Crystal record: TiAu4Al3 (P4/mmm)

This crystal was modelled from TiRh4Al3 (P4/mmm) by replacing Rh by Au.

Method
r2SCAN: meta-GGA DFT (our DFT code), gave the structure
HSE06: hybrid DFT (our DFT code), relaxed for itself
PBEsol: plane-wave DFT (our DFT code), relaxed for itself
PET-OMat-S: machine-learned potential, relaxed for itself

Computing times, on virtual CPUs of a shared AMD EPYC server
Method | k-points | One run
r2SCAN (our DFT code) | 8×8×6 | 40 s on 1 CPU
r2SCAN (VASP) | 8×8×6 | not given
PBEsol (our DFT code) | 8×8×6 | 33 s on 1 CPU
r2SCAN+SOC (our DFT code) | 8×8×6 | 52 s on 2 CPUs
HSEsol (our DFT code) | 7×7×5 | 48 s on 4 CPUs
HSE06 (our DFT code) | 7×7×5 | 51 s on 4 CPUs
PET-OMat-S | n/a | under 1 s on 1 CPU
One run is the wall time to compute the 8-atom cell from scratch, at fixed geometry with those k-points, plus any analysis of its bands, orbitals and charges, which differs between methods.

HSE06 tends to make a metal's bands too wide and its moments too large, so a GGA is often nearer to measurement. The density of states is a broadened average over interpolated bands, and can be 20% or more from the value at the Fermi level itself.

Structure
Tetragonal, P4/mmm (No. 123), with a = 4.335 Å, c = 6.922 Å
Al 1b (0, 0, 1/2), 1c (1/2, 1/2, 0), 1d (1/2, 1/2, 1/2)
Ti 1a (0, 0, 0)
Au 4i (0, 1/2, 0.258)

Stability
At 0 K, HSE06 finds no imaginary vibration at the zone centre, though PET-OMat-S finds a vibration that is very soft or unstable.

Properties
Property | Method and value
Formation energy (eV/atom) | r2SCAN gives −0.379, HSE06 gives −0.377, PBEsol gives −0.412, PET-OMat-S gives −0.387
Volume per atom (Å³) | r2SCAN gives 16.26, HSE06 gives 16.27, PBEsol gives 16.06, PET-OMat-S gives 16.66
Bulk modulus (GPa) | HSE06 gives 143, PBEsol gives 148, PET-OMat-S gives 122
Density of states at E_F (states/eV per atom) | r2SCAN gives 0.30, HSE06 gives 0.24, PBEsol gives 0.32
Shear modulus (GPa) | HSE06 gives 33, PBEsol gives 34, PET-OMat-S gives 23
Debye temperature from elasticity (K) | HSE06 gives 224, PBEsol gives 226, PET-OMat-S gives 189
Highest phonon at Γ (cm⁻¹) | HSE06 gives 276, PBEsol gives 283, PET-OMat-S gives 257

It has no band gap in r2SCAN. It has none in HSEsol or HSE06 either.